Relaxed structures: Sc5Al3N8

The amount of C in Sc5Al3N8 was varied, by putting it in place of one N atom (site 1 of 5) in cells of 48 and 16 atoms. In each cell the atoms and the lattice relaxed.

C substituting for N (site 1 of 5) in Sc5Al3N8 (P-6m2), 4.17% C, spin-polarized, relaxed in r2SCAN (VASP):
{"group": "P-62m", "cell": {"a": 6.235, "c": 17.464}, "sites": [["Al", "2e", 0, 0, 0.1222], ["Al", "3g", 0, 0.3382, 0.5], ["Al", "4h", "1/3", "2/3", 0.1231], ["C", "1b", 0, 0, 0.5], ["N", "1a", 0, 0, 0], ["N", "2c", "1/3", "2/3", 0], ["N", "2d", "1/3", "2/3", 0.5], ["N", "2e", 0, 0, 0.2443], ["N", "4h", "1/3", "2/3", 0.2417], ["N", "6i", 0, 0.3313, 0.1229], ["N", "6i", 0, 0.3348, 0.3773], ["Sc", "2e", 0, 0, 0.3744], ["Sc", "3f", 0, 0.3334, 0], ["Sc", "4h", "1/3", "2/3", 0.3769], ["Sc", "6i", 0, 0.3345, 0.2453]]}

C substituting for N (site 1 of 5) in Sc5Al3N8 (P-6m2), 4.17% C, spin-polarized, relaxed in PBEsol (VASP) (doubtful):
{"group": "P-62m", "cell": {"a": 6.203, "c": 17.415}, "sites": [["Al", "2e", 0, 0, 0.3773], ["Al", "3f", 0, 0.6658, 0], ["Al", "4h", "1/3", "2/3", 0.3766], ["C", "1a", 0, 0, 0], ["N", "1b", 0, 0, 0.5], ["N", "2c", "1/3", "2/3", 0], ["N", "2d", "1/3", "2/3", 0.5], ["N", "2e", 0, 0, 0.2566], ["N", "4h", "1/3", "2/3", 0.2578], ["N", "6i", 0, 0.6644, 0.1248], ["N", "6i", 0, 0.6678, 0.3772], ["Sc", "2e", 0, 0, 0.1246], ["Sc", "3g", 0, 0.6666, 0.5], ["Sc", "4h", "1/3", "2/3", 0.1234], ["Sc", "6i", 0, 0.6659, 0.254]]}

C substituting for N (site 1 of 5) in Sc5Al3N8 (P-6m2), 12.5% C, spin-polarized, relaxed in r2SCAN (VASP):
16
Lattice="3.6117 0 0 -1.8059 3.1278 0 0 0 17.5671" pbc="T T T"
Sc 1.806 1.043 1.877
N 0 2.085 1.874
C 1.806 1.043 4.117
Al 0 2.085 4.117
Sc 1.806 1.043 6.357
N 0 2.085 6.36
Sc 0 2.085 8.623
N 1.806 1.043 8.67
Al 1.806 1.043 10.76
N 0 2.085 10.759
N 1.806 1.043 12.901
Sc 0 2.085 12.901
Al 1.806 1.043 15.042
N 0 2.085 15.042
N 1.806 1.043 17.132
Sc 0 2.085 17.179

C substituting for N (site 1 of 5) in Sc5Al3N8 (P-6m2), 12.5% C, spin-polarized, relaxed in PBEsol (VASP):
16
Lattice="3.5907 0 0 -1.7954 3.1097 0 0 0 17.5477" pbc="T T T"
N 0 2.073 1.819
Sc 1.795 1.037 1.895
C 1.795 1.037 4.113
Al 0 2.073 4.113
Sc 1.795 1.037 6.331
N 0 2.073 6.407
Sc 0 2.073 8.601
N 1.795 1.037 8.678
Al 1.795 1.037 10.742
N 0 2.073 10.754
N 1.795 1.037 12.887
Sc 0 2.073 12.887
Al 1.795 1.037 15.031
N 0 2.073 15.019
N 1.795 1.037 17.095
Sc 0 2.073 17.172
